Relaxed structures: LiNbO2

The amount of Se in LiNbO2 was varied, by putting it in place of one O atom in cells of 72, 32 and 8 atoms. In each cell the atoms and the lattice relaxed.

LiNbO2 (P63/mmc), relaxed in WC (GPAW):
{"group": "P6_3/mmc", "cell": {"a": 2.896, "c": 10.463}, "sites": [["Li", "2a", 0, 0, 0], ["Nb", "2c", "1/3", "2/3", 0.25], ["O", "4f", "1/3", "2/3", 0.6247]]}

LiNbO2 (P63/mmc), relaxed in LAK (VASP):
{"group": "P6_3/mmc", "cell": {"a": 2.953, "c": 10.557}, "sites": [["Li", "2a", 0, 0, 0], ["Nb", "2c", "1/3", "2/3", 0.25], ["O", "4f", "1/3", "2/3", 0.6217]]}

Se substituting for O in LiNbO2 (P63/mmc), 2.78% Se, relaxed in r2SCAN (our DFT code):
{"group": "P3m1", "cell": {"a": 8.766, "c": 10.554}, "sites": [["Li", "3d", 0.221, 0.1105, 0.0004], ["Li", "3d", 0.2217, 0.4434, 0.5006], ["Li", "3d", 0.2227, 0.4454, 0.0015], ["Li", "3d", 0.2752, 0.1376, 0.4977], ["Li", "3d", 0.5532, 0.1065, 0.5011], ["Li", "3d", 0.5558, 0.1116, 0.0008], ["Nb", "1a", 0, 0, 0.2489], ["Nb", "1b", "1/3", "2/3", 0.2487], ["Nb", "1c", "2/3", "1/3", 0.2476], ["Nb", "3d", 0.1107, 0.5554, 0.7541], ["Nb", "3d", 0.1144, 0.2288, 0.755], ["Nb", "3d", 0.4457, 0.2229, 0.7537], ["Nb", "6e", 0.0007, 0.3341, 0.2471], ["O", "1a", 0, 0, 0.8779], ["O", "1b", "1/3", "2/3", 0.6287], ["O", "1b", "1/3", "2/3", 0.8788], ["O", "1c", "2/3", "1/3", 0.6272], ["O", "1c", "2/3", "1/3", 0.8787], ["O", "3d", 0.1106, 0.5553, 0.374], ["O", "3d", 0.111, 0.222, 0.1224], ["O", "3d", 0.1118, 0.5559, 0.1226], ["O", "3d", 0.1143, 0.2286, 0.3692], ["O", "3d", 0.4448, 0.2224, 0.1229], ["O", "3d", 0.4474, 0.2237, 0.3736], ["O", "6e", 0.3361, 0.0018, 0.8794], ["O", "6e", 0.3399, 0.0004, 0.6282], ["Se", "1a", 0, 0, 0.587]]}

Se substituting for O in LiNbO2 (P63/mmc), 6.25% Se, relaxed in HSE06 (our DFT code):
{"group": "P3m1", "cell": {"a": 5.851, "c": 11.022}, "sites": [["Li", "1b", "1/3", "2/3", 0.002], ["Li", "1b", "1/3", "2/3", 0.5506], ["Li", "3d", 0.3355, 0.1678, 0.9989], ["Li", "3d", 0.3456, 0.1728, 0.4596], ["Nb", "1a", 0, 0, 0.2388], ["Nb", "1c", "2/3", "1/3", 0.7645], ["Nb", "3d", 0.002, 0.501, 0.2401], ["Nb", "3d", 0.1699, 0.3398, 0.7699], ["O", "1a", 0, 0, 0.8868], ["O", "1c", "2/3", "1/3", 0.1243], ["O", "1c", "2/3", "1/3", 0.3633], ["O", "3d", 0.0084, 0.5042, 0.6522], ["O", "3d", 0.1663, 0.3326, 0.3576], ["O", "3d", 0.1673, 0.3346, 0.1223], ["O", "3d", 0.503, 0.0061, 0.8882], ["Se", "1a", 0, 0, 0.6035]]}

Se substituting for O in LiNbO2 (P63/mmc), 6.25% Se, relaxed in PBEsol (our DFT code):
{"group": "P3m1", "cell": {"a": 5.859, "c": 10.756}, "sites": [["Li", "1b", "1/3", "2/3", 0.0019], ["Li", "1b", "1/3", "2/3", 0.5225], ["Li", "3d", 0.3339, 0.167, 0.9999], ["Li", "3d", 0.3694, 0.1847, 0.4769], ["Nb", "1a", 0, 0, 0.2448], ["Nb", "1c", "2/3", "1/3", 0.7594], ["Nb", "3d", 0.0022, 0.5011, 0.2437], ["Nb", "3d", 0.1703, 0.3406, 0.7641], ["O", "1a", 0, 0, 0.8839], ["O", "1c", "2/3", "1/3", 0.1244], ["O", "1c", "2/3", "1/3", 0.3685], ["O", "3d", 0.0041, 0.5021, 0.6406], ["O", "3d", 0.1666, 0.3332, 0.123], ["O", "3d", 0.1687, 0.3373, 0.3651], ["O", "3d", 0.5029, 0.0059, 0.8853], ["Se", "1a", 0, 0, 0.5987]]}

Se substituting for O in LiNbO2 (P63/mmc), 6.25% Se, relaxed in r2SCAN (our DFT code):
{"group": "P3m1", "cell": {"a": 5.885, "c": 10.808}, "sites": [["Li", "1b", "1/3", "2/3", 0.0021], ["Li", "1b", "1/3", "2/3", 0.5221], ["Li", "3d", 0.334, 0.167, 0.9998], ["Li", "3d", 0.3688, 0.1844, 0.4769], ["Nb", "1a", 0, 0, 0.2445], ["Nb", "1c", "2/3", "1/3", 0.7595], ["Nb", "3d", 0.0024, 0.5012, 0.2435], ["Nb", "3d", 0.1703, 0.3407, 0.7642], ["O", "1a", 0, 0, 0.8842], ["O", "1c", "2/3", "1/3", 0.1243], ["O", "1c", "2/3", "1/3", 0.3692], ["O", "3d", 0.0045, 0.5023, 0.6408], ["O", "3d", 0.1667, 0.3334, 0.1227], ["O", "3d", 0.1687, 0.3375, 0.3649], ["O", "3d", 0.5028, 0.0055, 0.8856], ["Se", "1a", 0, 0, 0.599]]}

Se substituting for O in LiNbO2 (P63/mmc), 25% Se, relaxed in HSE06 (our DFT code):
8
Lattice="3.0144 0 0 -1.5072 2.6105 0 0 0 11.4924" pbc="T T T"
Li 0 0 0.025
O 1.507 0.87 1.495
Nb 0 1.74 2.74
O 1.507 0.87 4.056
Li 0 0 5.185
Se 0 1.74 7.264
Nb 1.507 0.87 9.07
O 0 1.74 10.388

Se substituting for O in LiNbO2 (P63/mmc), 25% Se, relaxed in PBEsol (our DFT code):
8
Lattice="3.0113 0 0 -1.5056 2.6078 0 0 0 11.4552" pbc="T T T"
Li 0 0 0.037
O 1.506 0.869 1.476
Nb 0 1.739 2.729
O 1.506 0.869 4.045
Li 0 0 5.171
Se 0 1.739 7.227
Nb 1.506 0.869 9.044
O 0 1.739 10.364

Se substituting for O in LiNbO2 (P63/mmc), 25% Se, relaxed in r2SCAN (our DFT code):
8
Lattice="3.0318 0 0 -1.5159 2.6256 0 0 0 11.4968" pbc="T T T"
Li 0 0 0.034
O 1.516 0.875 1.481
Nb 0 1.75 2.738
O 1.516 0.875 4.065
Li 0 0 5.197
Se 0 1.75 7.253
Nb 1.516 0.875 9.072
O 0 1.75 10.4

Se substituting for O in LiNbO2 (P63/mmc), 25% Se, relaxed in WC (GPAW):
8
Lattice="3.0167 0 0 -1.5084 2.6126 0 0 0 11.5226" pbc="T T T"
Li 0 0 0.048
O 1.508 0.871 1.492
Nb 0 1.742 2.742
O 1.508 0.871 4.051
Li 0 0 5.213
Se 0 1.742 7.279
Nb 1.508 0.871 9.097
O 0 1.742 10.407

Se substituting for O in LiNbO2 (P63/mmc), 25% Se, relaxed in LAK (VASP):
8
Lattice="3.0831 0 0 -1.5416 2.67 0 0 0 11.6384" pbc="T T T"
Li 0 0 0.019
O 1.542 0.89 1.493
Nb 0 1.78 2.775
O 1.542 0.89 4.138
Li 0 0 5.26
Se 0 1.78 7.339
Nb 1.542 0.89 9.173
O 0 1.78 10.537
